NbHfPt2S8 (C2/m)

NbHfPt2S8 was modelled from NbSnPt2S8 (C2/m; itself made from SnS2 by substitution) by replacing Sn by Hf.

How was it computed?
The geometry is from r2SCAN+rVV10 (our DFT code, 500 eV cutoff) under symmetry constraints. Single-point runs followed with the hybrid HSE06 (our DFT code) and the hybrid HSE12 (our DFT code). Values from rVV10 (our DFT code) follow a separate relaxation.

Computing times, on virtual CPUs of a shared Intel Xeon server
Method | k-points | One run
r2SCAN+rVV10 (our DFT code) | 9×5×9 | 3.1 min on 2 CPUs
r2SCAN+rVV10 (VASP) | 9×5×9 | not given
rVV10 (our DFT code) | 9×5×9 | 3.9 min on 1 CPU
OFR2 (VASP) | 9×5×9 | not given
r2SCAN+rVV10 (our DFT code, second run) | 9×5×9 | 2.2 min on 2 CPUs
HSE06 (our DFT code) | 9×5×9 | 2.4 min on 16 CPUs
HSE12 (our DFT code) | 9×5×9 | 2.5 min on 16 CPUs
One run is the wall time to compute the 12-atom cell from scratch, at fixed geometry with those k-points, plus any analysis of its bands, orbitals and charges, which differs between methods.

The formation energy's elemental references include the S8 molecule. HSE06 tends to make a metal's bands too wide and its moments too large, so a GGA is often nearer to measurement. HSE12 tends to make a metal's bands too wide and its moments too large, so a GGA is often nearer to measurement. HSE12 is a refit of the screened hybrid HSE06, with more exact exchange. The density of states is a broadened average over interpolated bands, and can be 20% or more from the value at the Fermi level itself.

Where are the atoms?
data_NbHfPt2S8
_symmetry_space_group_name_H-M 'C2/m'
_symmetry_Int_Tables_number 12
_cell_length_a 23.124
_cell_length_b 3.513
_cell_length_c 6.106
_cell_angle_alpha 90
_cell_angle_beta 105.16
_cell_angle_gamma 90
loop_
_atom_site_label
_atom_site_fract_x
_atom_site_fract_y
_atom_site_fract_z
S1 0.6942 0 0.0272
S2 0.0662 0 0.7277
S3 0.1943 0 0.5282
S4 0.5665 0 0.239
Nb1 0 0.5 0.5
Hf1 0 0 0
Pt1 0.2499 0 0.2498

What does the calculation predict?
Method | Formation energy (eV/atom) | Volume per atom (Å³) | Density of states within 0.4 eV of E_F (states/eV per atom)
r2SCAN+rVV10 | −1.022 | 19.95 | 0.23
HSE06 | n/a | n/a | 0.18
rVV10 | −0.923 | 20.42 | 0.27
HSE12 | n/a | n/a | 0.16

It has no band gap in r2SCAN+rVV10, and the states at the Fermi level are mainly Nb d and S p. It has none in HSE06 or HSE12 either. The tight-binding model GFN1-xTB has no result, as it relaxes the crystal to another structure.